Relaxed structures: PdCoO2

A uniaxial stress strained PdCoO2 along [0001]. Positive strain is tensile. The atoms and the rest of the lattice relaxed, so that the only stress is the imposed one.

PdCoO2 (R-3m), relaxed in PBEsol+U (our DFT code):
{"group": "R-3m", "cell": {"a": 2.816, "c": 17.625}, "sites": [["Co", "3a", 0, 0, 0], ["O", "6c", 0, 0, 0.3879], ["Pd", "3b", 0, 0, 0.5]]}

PdCoO2 (R-3m), relaxed in HSE06 (our DFT code):
{"group": "R-3m", "cell": {"a": 2.827, "c": 17.609}, "sites": [["Co", "3a", 0, 0, 0], ["O", "6c", 0, 0, 0.3874], ["Pd", "3b", 0, 0, 0.5]]}

PdCoO2 (R-3m), -2% uniaxial strain along [0001], relaxed in r2SCAN (our DFT code):
{"group": "R-3m", "cell": {"a": 2.843, "c": 17.4}, "sites": [["Co", "3a", 0, 0, 0], ["O", "6c", 0, 0, 0.3868], ["Pd", "3b", 0, 0, 0.5]]}

PdCoO2 (R-3m), -2% uniaxial strain along [0001], relaxed in PBEsol (VASP):
{"group": "R-3m", "cell": {"a": 2.834, "c": 17.28}, "sites": [["Co", "3a", 0, 0, 0], ["O", "6c", 0, 0, 0.3869], ["Pd", "3b", 0, 0, 0.5]]}

PdCoO2 (R-3m), -2% uniaxial strain along [0001], relaxed in PBEsol+U (our DFT code):
{"group": "R-3m", "cell": {"a": 2.835, "c": 17.274}, "sites": [["Co", "3a", 0, 0, 0], ["O", "6c", 0, 0, 0.3873], ["Pd", "3b", 0, 0, 0.5]]}

PdCoO2 (R-3m), -2% uniaxial strain along [0001], relaxed in HSE06 (our DFT code):
{"group": "R-3m", "cell": {"a": 2.843, "c": 17.257}, "sites": [["Co", "3a", 0, 0, 0], ["O", "6c", 0, 0, 0.3868], ["Pd", "3b", 0, 0, 0.5]]}

PdCoO2 (R-3m), -1% uniaxial strain along [0001], relaxed in r2SCAN (our DFT code):
{"group": "R-3m", "cell": {"a": 2.834, "c": 17.578}, "sites": [["Co", "3a", 0, 0, 0], ["O", "6c", 0, 0, 0.3871], ["Pd", "3b", 0, 0, 0.5]]}

PdCoO2 (R-3m), -1% uniaxial strain along [0001], relaxed in PBEsol (VASP):
{"group": "R-3m", "cell": {"a": 2.823, "c": 17.456}, "sites": [["Co", "3a", 0, 0, 0], ["O", "6c", 0, 0, 0.3872], ["Pd", "3b", 0, 0, 0.5]]}

PdCoO2 (R-3m), -1% uniaxial strain along [0001], relaxed in PBEsol+U (our DFT code):
{"group": "R-3m", "cell": {"a": 2.825, "c": 17.45}, "sites": [["Co", "3a", 0, 0, 0], ["O", "6c", 0, 0, 0.3876], ["Pd", "3b", 0, 0, 0.5]]}

PdCoO2 (R-3m), -1% uniaxial strain along [0001], relaxed in HSE06 (our DFT code):
{"group": "R-3m", "cell": {"a": 2.834, "c": 17.433}, "sites": [["Co", "3a", 0, 0, 0], ["O", "6c", 0, 0, 0.3871], ["Pd", "3b", 0, 0, 0.5]]}

PdCoO2 (R-3m), +1% uniaxial strain along [0001], relaxed in r2SCAN (our DFT code):
{"group": "R-3m", "cell": {"a": 2.818, "c": 17.933}, "sites": [["Co", "3a", 0, 0, 0], ["O", "6c", 0, 0, 0.3876], ["Pd", "3b", 0, 0, 0.5]]}

PdCoO2 (R-3m), +1% uniaxial strain along [0001], relaxed in PBEsol (VASP):
{"group": "R-3m", "cell": {"a": 2.804, "c": 17.809}, "sites": [["Co", "3a", 0, 0, 0], ["O", "6c", 0, 0, 0.3878], ["Pd", "3b", 0, 0, 0.5]]}

PdCoO2 (R-3m), +1% uniaxial strain along [0001], relaxed in PBEsol+U (our DFT code):
{"group": "R-3m", "cell": {"a": 2.808, "c": 17.803}, "sites": [["Co", "3a", 0, 0, 0], ["O", "6c", 0, 0, 0.3882], ["Pd", "3b", 0, 0, 0.5]]}

PdCoO2 (R-3m), +1% uniaxial strain along [0001], relaxed in HSE06 (our DFT code):
{"group": "R-3m", "cell": {"a": 2.819, "c": 17.785}, "sites": [["Co", "3a", 0, 0, 0], ["O", "6c", 0, 0, 0.3876], ["Pd", "3b", 0, 0, 0.5]]}

PdCoO2 (R-3m), +2% uniaxial strain along [0001], relaxed in r2SCAN (our DFT code):
{"group": "R-3m", "cell": {"a": 2.81, "c": 18.11}, "sites": [["Co", "3a", 0, 0, 0], ["O", "6c", 0, 0, 0.3877], ["Pd", "3b", 0, 0, 0.5]]}

PdCoO2 (R-3m), +2% uniaxial strain along [0001], relaxed in PBEsol (VASP):
{"group": "R-3m", "cell": {"a": 2.796, "c": 17.985}, "sites": [["Co", "3a", 0, 0, 0], ["O", "6c", 0, 0, 0.388], ["Pd", "3b", 0, 0, 0.5]]}

PdCoO2 (R-3m), +2% uniaxial strain along [0001], relaxed in PBEsol+U (our DFT code):
{"group": "R-3m", "cell": {"a": 2.799, "c": 17.979}, "sites": [["Co", "3a", 0, 0, 0], ["O", "6c", 0, 0, 0.3884], ["Pd", "3b", 0, 0, 0.5]]}

PdCoO2 (R-3m), +2% uniaxial strain along [0001], relaxed in HSE06 (our DFT code):
{"group": "R-3m", "cell": {"a": 2.812, "c": 17.961}, "sites": [["Co", "3a", 0, 0, 0], ["O", "6c", 0, 0, 0.3878], ["Pd", "3b", 0, 0, 0.5]]}

PdCoO2 (R-3m), +2% uniaxial strain along [0001], other dimensions held, relaxed in r2SCAN (our DFT code):
{"group": "R-3m", "cell": {"a": 2.826, "c": 18.11}, "sites": [["Co", "3a", 0, 0, 0], ["O", "6c", 0, 0, 0.3875], ["Pd", "3b", 0, 0, 0.5]]}

PdCoO2 (R-3m), +2% uniaxial strain along [0001], other dimensions held, relaxed in PBEsol (VASP):
{"group": "R-3m", "cell": {"a": 2.813, "c": 17.985}, "sites": [["Co", "3a", 0, 0, 0], ["O", "6c", 0, 0, 0.3877], ["Pd", "3b", 0, 0, 0.5]]}

PdCoO2 (R-3m), +2% uniaxial strain along [0001], other dimensions held, relaxed in PBEsol+U (our DFT code):
{"group": "R-3m", "cell": {"a": 2.816, "c": 17.979}, "sites": [["Co", "3a", 0, 0, 0], ["O", "6c", 0, 0, 0.3882], ["Pd", "3b", 0, 0, 0.5]]}

PdCoO2 (R-3m), +2% uniaxial strain along [0001], other dimensions held, relaxed in HSE06 (our DFT code):
{"group": "R-3m", "cell": {"a": 2.826, "c": 17.961}, "sites": [["Co", "3a", 0, 0, 0], ["O", "6c", 0, 0, 0.3876], ["Pd", "3b", 0, 0, 0.5]]}
